Relaxed structures: TaSiC2

In TaSiC2, one C atom in 18 (next to 3 Si and 1 Ta) was replaced by N, P or As. All runs used one cell of 36 atoms, in which the atoms and the lattice relaxed.

N substituting for C (next to 3 Si and 1 Ta) in TaSiC2 (P3m1), 1 in 18, relaxed in PBE (VASP):
{"group": "R3m", "cell": {"a": 9.599, "c": 16.766}, "sites": [["C", "3a", 0, 0, 0.2448], ["C", "3a", 0, 0, 0.577], ["C", "9b", 0.1099, 0.2198, 0.0585], ["C", "9b", 0.11, 0.22, 0.7262], ["C", "9b", 0.1111, 0.2222, 0.3926], ["C", "18c", 0.0021, 0.3348, 0.5774], ["N", "3a", 0, 0, 0.9132], ["Si", "9b", 0.1096, 0.5548, 0.6117], ["Si", "9b", 0.1108, 0.2216, 0.6101], ["Si", "9b", 0.111, 0.222, 0.2768], ["Ta", "3a", 0, 0, 0.1146], ["Ta", "3a", 0, 0, 0.4472], ["Ta", "3a", 0, 0, 0.7824], ["Ta", "18c", 0.0004, 0.3336, 0.4464]]}

P substituting for C (next to 3 Si and 1 Ta) in TaSiC2 (P3m1), 1 in 18, relaxed in PBE (VASP):
{"group": "R3m", "cell": {"a": 9.713, "c": 16.826}, "sites": [["C", "3a", 0, 0, 0.2439], ["C", "3a", 0, 0, 0.587], ["C", "9b", 0.0931, 0.5465, 0.39], ["C", "9b", 0.109, 0.5545, 0.7295], ["C", "9b", 0.1093, 0.2186, 0.3939], ["C", "18c", 0.0021, 0.3379, 0.911], ["P", "3a", 0, 0, 0.8962], ["Si", "9b", 0.0877, 0.5438, 0.6166], ["Si", "9b", 0.1051, 0.5525, 0.2758], ["Si", "9b", 0.1105, 0.221, 0.2784], ["Ta", "3a", 0, 0, 0.1135], ["Ta", "3a", 0, 0, 0.4513], ["Ta", "3a", 0, 0, 0.75], ["Ta", "18c", 0, 0.3358, 0.115]]}

As substituting for C (next to 3 Si and 1 Ta) in TaSiC2 (P3m1), 1 in 18, relaxed in PBE (VASP):
{"group": "R3m", "cell": {"a": 9.74, "c": 16.824}, "sites": [["As", "3a", 0, 0, 0.8929], ["C", "3a", 0, 0, 0.2426], ["C", "3a", 0, 0, 0.5908], ["C", "9b", 0.0891, 0.5445, 0.3903], ["C", "9b", 0.1078, 0.5539, 0.7304], ["C", "9b", 0.1083, 0.2167, 0.3936], ["C", "18c", 0.0027, 0.339, 0.9113], ["Si", "9b", 0.0821, 0.541, 0.6181], ["Si", "9b", 0.1024, 0.5512, 0.2758], ["Si", "9b", 0.1103, 0.2205, 0.2783], ["Ta", "3a", 0, 0, 0.113], ["Ta", "3a", 0, 0, 0.4532], ["Ta", "3a", 0, 0, 0.7393], ["Ta", "18c", 0.001, 0.3374, 0.1152]]}
